Relaxed structures: TiSn2S3Se3

One point defect at a time was put into TiSn2S3Se3: Se vacancy (site 3 of 3); Sn vacancy (site 1 of 2); O interstitial. The perfect cell has 36 atoms. Its lattice was held, and the atoms relaxed.

A neutral Se vacancy (site 3 of 3) in TiSn2S3Se3 (P3m1), 36-atom cell, relaxed in PBE+D3(BJ) (VASP):
35
Lattice="7.3203 0 0 -3.6602 6.3396 0 0 0 17.5759" pbc="T T T"
Sn 1.886 3.369 0.197
Sn 0.198 6.293 0.197
S 0.089 2.177 1.438
S -1.733 5.332 1.437
S 2.211 5.506 1.419
S 3.704 2.141 1.526
Se 1.846 1.065 4.391
Se 5.519 1.075 4.389
Se 0.037 4.247 4.382
Se 3.691 4.241 4.388
Sn 0.02 0.01 6.04
Sn 3.68 0.01 6.031
Sn -1.805 3.183 6.028
Sn 1.85 3.18 6.031
S 0.013 2.124 7.524
S 3.676 2.121 7.518
S -1.814 5.287 7.523
S 1.848 5.292 7.524
S 1.728 0.991 10.314
S 5.395 1.006 10.332
S -0.111 4.161 10.318
S 3.574 4.162 10.337
Ti -0.096 6.255 11.5
Ti 3.669 6.268 11.548
Ti 5.306 2.998 11.645
Ti 1.685 3.241 11.556
Se -0.093 2.049 13.118
Se 3.539 2.026 13.096
Se 1.711 5.217 13.092
Se -1.933 5.262 13.129
Se 5.271 1.082 15.875
Se 3.57 4.027 15.874
Se 0.041 4.251 15.938
Sn 0.341 0.2 16.999
Sn -1.779 3.201 17.56

A neutral Sn vacancy (site 1 of 2) in TiSn2S3Se3 (P3m1), 36-atom cell, relaxed in PBE+D3(BJ) (VASP):
35
Lattice="7.3203 0 0 -3.6602 6.3396 0 0 0 17.5759" pbc="T T T"
Sn 1.604 2.889 0.041
Sn 5.204 3.408 0.217
Sn 0.027 6.119 0.229
S -0.363 1.289 0.786
S 3.635 2.012 1.587
S 1.587 4.788 1.618
S -1.946 5.383 1.573
Se 1.757 1.101 4.38
Se 5.447 1.074 4.389
Se -0.1 4.221 4.402
Se 3.602 4.252 4.403
Sn 3.596 0.026 6.011
Sn 7.259 0.029 6.043
Sn 1.759 3.208 6.035
Sn 5.426 3.197 6.064
S -0.05 2.14 7.539
S 3.596 2.137 7.519
S -1.884 5.343 7.531
S 1.76 5.323 7.521
S 1.839 1.203 10.294
S 5.515 1.192 10.274
S 0.033 4.38 10.287
S 3.668 4.388 10.283
Ti -0.03 0.144 11.49
Ti 3.761 0.136 11.491
Ti -1.827 3.484 11.53
Ti 1.822 3.199 11.576
Se 3.707 2.284 13.011
Se 0.032 2.251 13.068
Se -1.82 5.433 13.076
Se 1.832 5.499 13.1
Se 2.72 1.271 15.828
Se -0.258 3.987 15.972
Se 3.35 4.323 16.028
Se 6.473 0.423 16.354

A neutral O interstitial in TiSn2S3Se3 (P3m1), 36-atom cell, relaxed in PBE+D3(BJ) (VASP):
37
Lattice="7.3203 0 0 -3.6602 6.3396 0 0 0 17.5759" pbc="T T T"
S 3.725 2.047 1.423
S 1.764 5.058 1.441
S -1.802 5.209 1.461
S 0.082 2.49 1.639
O -0.225 0.934 1.712
Se 1.818 1.193 4.417
Se 5.462 1.192 4.427
Se 3.645 4.349 4.408
Se -0.025 4.393 4.444
Sn -0.019 0.132 6.043
Sn 3.642 0.14 6.092
Sn -1.85 3.302 6.067
Sn 1.812 3.306 6.056
S -0.014 2.239 7.543
S 3.638 2.25 7.559
S -1.863 5.414 7.555
S 1.827 5.41 7.552
S 1.834 1.105 10.282
S 5.495 1.096 10.294
S 0.015 4.26 10.287
S 3.661 4.256 10.287
Ti 3.592 0.132 11.513
Ti -1.682 3.188 11.547
Ti 1.861 3.213 11.506
Ti 3.58 6.275 11.527
Se -1.82 5.317 13.044
Se 3.645 2.116 13.074
Se 0.005 2.161 13.073
Se 1.862 5.307 13.072
Se 3.71 4.08 15.82
Se 0.039 4.225 15.822
Se 1.771 0.911 15.948
Se 5.59 0.987 15.982
Sn 1.866 3.058 17.444
Sn -1.757 3.15 17.52
Sn 3.645 6.063 17.565
Sn 0.034 6.265 17.565
